Relaxed structures: ScSnTe

Biaxial strain was applied to ScSnTe in the (001) plane. Positive strain is tensile. Indices refer to the conventional cell of the ordered crystal (P4/nmm). The atoms and the rest of the lattice relaxed, so that the only stress is the imposed one.

ScSnTe (P4/nmm), relaxed in PBEsol (our DFT code):
{"group": "P4/nmm", "origin": 2, "cell": {"a": 4.052, "c": 8.843}, "sites": [["Sc", "2c", 0.25, 0.25, 0.7229], ["Sn", "2a", 0.25, 0.75, 0], ["Te", "2c", 0.25, 0.25, 0.3758]]}

ScSnTe (P4/nmm), relaxed in TM (VASP):
{"group": "P4/nmm", "origin": 2, "cell": {"a": 4.057, "c": 8.886}, "sites": [["Sc", "2c", 0.25, 0.25, 0.7239], ["Sn", "2a", 0.25, 0.75, 0], ["Te", "2c", 0.25, 0.25, 0.3757]]}

ScSnTe (P4/nmm), -1% biaxial strain in the (001) plane, relaxed in PBEsol (our DFT code):
{"group": "P4/nmm", "origin": 2, "cell": {"a": 4.011, "c": 8.896}, "sites": [["Sc", "2c", 0.25, 0.25, 0.7237], ["Sn", "2a", 0.25, 0.75, 0], ["Te", "2c", 0.25, 0.25, 0.3767]]}

ScSnTe (P4/nmm), -1% biaxial strain in the (001) plane, relaxed in LDA (GPAW):
{"group": "P4/nmm", "origin": 2, "cell": {"a": 3.963, "c": 8.786}, "sites": [["Sc", "2c", 0.25, 0.25, 0.7244], ["Sn", "2a", 0.25, 0.75, 0], ["Te", "2c", 0.25, 0.25, 0.3766]]}

ScSnTe (P4/nmm), -1% biaxial strain in the (001) plane, relaxed in r2SCAN (our DFT code):
{"group": "P4/nmm", "origin": 2, "cell": {"a": 4.05, "c": 9.113}, "sites": [["Sc", "2c", 0.25, 0.25, 0.722], ["Sn", "2a", 0.25, 0.75, 0], ["Te", "2c", 0.25, 0.25, 0.3769]]}

ScSnTe (P4/nmm), -1% biaxial strain in the (001) plane, relaxed in TM (VASP):
{"group": "P4/nmm", "origin": 2, "cell": {"a": 4.017, "c": 8.926}, "sites": [["Sc", "2c", 0.25, 0.25, 0.7256], ["Sn", "2a", 0.25, 0.75, 0], ["Te", "2c", 0.25, 0.25, 0.3763]]}

ScSnTe (P4/nmm), -1% biaxial strain in the (001) plane, relaxed in HSE06 (our DFT code):
{"group": "P4/nmm", "origin": 2, "cell": {"a": 4.047, "c": 9.048}, "sites": [["Sc", "2c", 0.25, 0.25, 0.7198], ["Sn", "2a", 0.25, 0.75, 0], ["Te", "2c", 0.25, 0.25, 0.3798]]}

ScSnTe (P4/nmm), -0.5% biaxial strain in the (001) plane, relaxed in PBEsol (our DFT code):
{"group": "P4/nmm", "origin": 2, "cell": {"a": 4.032, "c": 8.87}, "sites": [["Sc", "2c", 0.25, 0.25, 0.7233], ["Sn", "2a", 0.25, 0.75, 0], ["Te", "2c", 0.25, 0.25, 0.3763]]}

ScSnTe (P4/nmm), -0.5% biaxial strain in the (001) plane, relaxed in LDA (GPAW):
{"group": "P4/nmm", "origin": 2, "cell": {"a": 3.983, "c": 8.762}, "sites": [["Sc", "2c", 0.25, 0.25, 0.724], ["Sn", "2a", 0.25, 0.75, 0], ["Te", "2c", 0.25, 0.25, 0.3762]]}

ScSnTe (P4/nmm), -0.5% biaxial strain in the (001) plane, relaxed in r2SCAN (our DFT code):
{"group": "P4/nmm", "origin": 2, "cell": {"a": 4.071, "c": 9.088}, "sites": [["Sc", "2c", 0.25, 0.25, 0.7213], ["Sn", "2a", 0.25, 0.75, 0], ["Te", "2c", 0.25, 0.25, 0.3769]]}

ScSnTe (P4/nmm), -0.5% biaxial strain in the (001) plane, relaxed in TM (VASP):
{"group": "P4/nmm", "origin": 2, "cell": {"a": 4.037, "c": 8.907}, "sites": [["Sc", "2c", 0.25, 0.25, 0.7248], ["Sn", "2a", 0.25, 0.75, 0], ["Te", "2c", 0.25, 0.25, 0.376]]}

ScSnTe (P4/nmm), +0.5% biaxial strain in the (001) plane, relaxed in PBEsol (our DFT code):
{"group": "P4/nmm", "origin": 2, "cell": {"a": 4.072, "c": 8.814}, "sites": [["Sc", "2c", 0.25, 0.25, 0.7226], ["Sn", "2a", 0.25, 0.75, 0], ["Te", "2c", 0.25, 0.25, 0.3753]]}

ScSnTe (P4/nmm), +0.5% biaxial strain in the (001) plane, relaxed in LDA (GPAW):
{"group": "P4/nmm", "origin": 2, "cell": {"a": 4.024, "c": 8.711}, "sites": [["Sc", "2c", 0.25, 0.25, 0.7233], ["Sn", "2a", 0.25, 0.75, 0], ["Te", "2c", 0.25, 0.25, 0.3753]]}

ScSnTe (P4/nmm), +0.5% biaxial strain in the (001) plane, relaxed in r2SCAN (our DFT code):
{"group": "P4/nmm", "origin": 2, "cell": {"a": 4.111, "c": 9.038}, "sites": [["Sc", "2c", 0.25, 0.25, 0.7201], ["Sn", "2a", 0.25, 0.75, 0], ["Te", "2c", 0.25, 0.25, 0.3766]]}

ScSnTe (P4/nmm), +0.5% biaxial strain in the (001) plane, relaxed in TM (VASP):
{"group": "P4/nmm", "origin": 2, "cell": {"a": 4.078, "c": 8.863}, "sites": [["Sc", "2c", 0.25, 0.25, 0.7224], ["Sn", "2a", 0.25, 0.75, 0], ["Te", "2c", 0.25, 0.25, 0.3753]]}

ScSnTe (P4/nmm), +0.5% biaxial strain in the (001) plane, relaxed in HSE06 (our DFT code):
{"group": "P4/nmm", "origin": 2, "cell": {"a": 4.108, "c": 8.987}, "sites": [["Sc", "2c", 0.25, 0.25, 0.7185], ["Sn", "2a", 0.25, 0.75, 0], ["Te", "2c", 0.25, 0.25, 0.3794]]}

ScSnTe (P4/nmm), +1% biaxial strain in the (001) plane, relaxed in PBEsol (our DFT code):
{"group": "P4/nmm", "origin": 2, "cell": {"a": 4.092, "c": 8.785}, "sites": [["Sc", "2c", 0.25, 0.25, 0.7223], ["Sn", "2a", 0.25, 0.75, 0], ["Te", "2c", 0.25, 0.25, 0.3747]]}

ScSnTe (P4/nmm), +1% biaxial strain in the (001) plane, relaxed in LDA (GPAW):
{"group": "P4/nmm", "origin": 2, "cell": {"a": 4.044, "c": 8.683}, "sites": [["Sc", "2c", 0.25, 0.25, 0.7231], ["Sn", "2a", 0.25, 0.75, 0], ["Te", "2c", 0.25, 0.25, 0.3747]]}

ScSnTe (P4/nmm), +1% biaxial strain in the (001) plane, relaxed in r2SCAN (our DFT code):
{"group": "P4/nmm", "origin": 2, "cell": {"a": 4.132, "c": 9.01}, "sites": [["Sc", "2c", 0.25, 0.25, 0.7196], ["Sn", "2a", 0.25, 0.75, 0], ["Te", "2c", 0.25, 0.25, 0.3763]]}

ScSnTe (P4/nmm), +1% biaxial strain in the (001) plane, relaxed in TM (VASP):
{"group": "P4/nmm", "origin": 2, "cell": {"a": 4.098, "c": 8.827}, "sites": [["Sc", "2c", 0.25, 0.25, 0.7223], ["Sn", "2a", 0.25, 0.75, 0], ["Te", "2c", 0.25, 0.25, 0.3746]]}

ScSnTe (P4/nmm), +1% biaxial strain in the (001) plane, relaxed in HSE06 (our DFT code):
{"group": "P4/nmm", "origin": 2, "cell": {"a": 4.129, "c": 8.968}, "sites": [["Sc", "2c", 0.25, 0.25, 0.7181], ["Sn", "2a", 0.25, 0.75, 0], ["Te", "2c", 0.25, 0.25, 0.3793]]}

ScSnTe (P4/nmm), +1% biaxial strain in the (001) plane, other dimensions held, relaxed in PBEsol (our DFT code):
{"group": "P4/nmm", "origin": 2, "cell": {"a": 4.092, "c": 8.843}, "sites": [["Sc", "2c", 0.25, 0.25, 0.7221], ["Sn", "2a", 0.25, 0.75, 0], ["Te", "2c", 0.25, 0.25, 0.3752]]}

ScSnTe (P4/nmm), +1% biaxial strain in the (001) plane, other dimensions held, relaxed in LDA (GPAW):
{"group": "P4/nmm", "origin": 2, "cell": {"a": 4.044, "c": 8.737}, "sites": [["Sc", "2c", 0.25, 0.25, 0.723], ["Sn", "2a", 0.25, 0.75, 0], ["Te", "2c", 0.25, 0.25, 0.3751]]}

ScSnTe (P4/nmm), +1% biaxial strain in the (001) plane, other dimensions held, relaxed in r2SCAN (our DFT code):
{"group": "P4/nmm", "origin": 2, "cell": {"a": 4.132, "c": 9.063}, "sites": [["Sc", "2c", 0.25, 0.25, 0.7194], ["Sn", "2a", 0.25, 0.75, 0], ["Te", "2c", 0.25, 0.25, 0.3768]]}

ScSnTe (P4/nmm), +1% biaxial strain in the (001) plane, other dimensions held, relaxed in TM (VASP):
{"group": "P4/nmm", "origin": 2, "cell": {"a": 4.098, "c": 8.889}, "sites": [["Sc", "2c", 0.25, 0.25, 0.7221], ["Sn", "2a", 0.25, 0.75, 0], ["Te", "2c", 0.25, 0.25, 0.3752]]}

ScSnTe (P4/nmm), +1% biaxial strain in the (001) plane, other dimensions held, relaxed in HSE06 (our DFT code):
{"group": "P4/nmm", "origin": 2, "cell": {"a": 4.129, "c": 9.006}, "sites": [["Sc", "2c", 0.25, 0.25, 0.718], ["Sn", "2a", 0.25, 0.75, 0], ["Te", "2c", 0.25, 0.25, 0.3795]]}
